Relaxed structures: Cs2CoNiCl6

One point defect at a time was put into Cs2CoNiCl6: Cl vacancy; Cs interstitial. The perfect cell has 30 atoms. Its lattice was held, and the atoms relaxed.

A neutral Cl vacancy in Cs2CoNiCl6 (P-3m1), 30-atom cell, spin-polarized, relaxed in PBE:
29
Lattice="-3.699 -6.4069 5.9569 7.398 0 5.9569 -3.699 6.4069 5.9569" pbc="T T T"
Co 0.016 -0.009 2.986
Cl 0.042 -1.934 4.517
Cl -1.661 0.929 4.522
Cl 1.685 0.976 4.511
Ni 0.023 0 5.983
Cs 0.023 -4.379 7.325
Cl -3.695 -4.488 7.438
Cl 5.735 -0.965 7.443
Cl 0.002 1.991 7.405
Cs -3.724 2.125 7.437
Cl -2.04 5.431 7.423
Cl -1.609 -1.009 7.537
Cl 1.641 -0.981 7.536
Cs 3.699 2.085 7.536
Co 0.009 0.138 8.893
Cl 2.012 -5.433 10.424
Cs -3.84 -2.142 10.396
Cl -5.745 0.931 10.413
Cl -1.639 0.885 10.443
Cs 0.025 4.287 10.437
Cl 3.657 4.496 10.396
Cs 3.809 -2.176 10.477
Cl 1.645 0.886 10.46
Ni 3.681 6.405 11.897
Ni -0.003 0.196 11.994
Cl -1.654 -1.007 13.255
Cl 1.637 -1.011 13.269
Cl -0.01 2.074 13.479
Co -0.022 0.03 14.763

A neutral Cs interstitial in Cs2CoNiCl6 (P-3m1), 30-atom cell, spin-polarized, relaxed in PBE:
{"group": "P-1", "cell": {"a": 9.498, "b": 9.498, "c": 9.498, "alpha": 84.84, "beta": 84.84, "gamma": 84.84}, "sites": [["Cl", "2i", 0.0457, 0.9228, 0.7508], ["Cl", "2i", 0.1015, 0.2248, 0.9395], ["Cl", "2i", 0.1702, 0.4549, 0.1979], ["Cl", "2i", 0.2248, 0.8892, 0.0639], ["Cl", "2i", 0.2529, 0.4098, 0.5399], ["Cl", "2i", 0.2596, 0.0703, 0.3973], ["Cl", "2i", 0.4089, 0.1822, 0.0898], ["Cl", "2i", 0.4374, 0.6452, 0.3032], ["Cl", "2i", 0.4436, 0.7014, 0.6419], ["Co", "1a", 0, 0, 0], ["Co", "2i", 0.3177, 0.2987, 0.3227], ["Cs", "1e", 0.5, 0.5, 0], ["Cs", "2i", 0.0908, 0.7482, 0.3991], ["Cs", "2i", 0.1567, 0.5866, 0.8482], ["Cs", "2i", 0.3838, 0.069, 0.7371], ["Ni", "1h", 0.5, 0.5, 0.5], ["Ni", "2i", 0.1896, 0.1119, 0.1602]]}
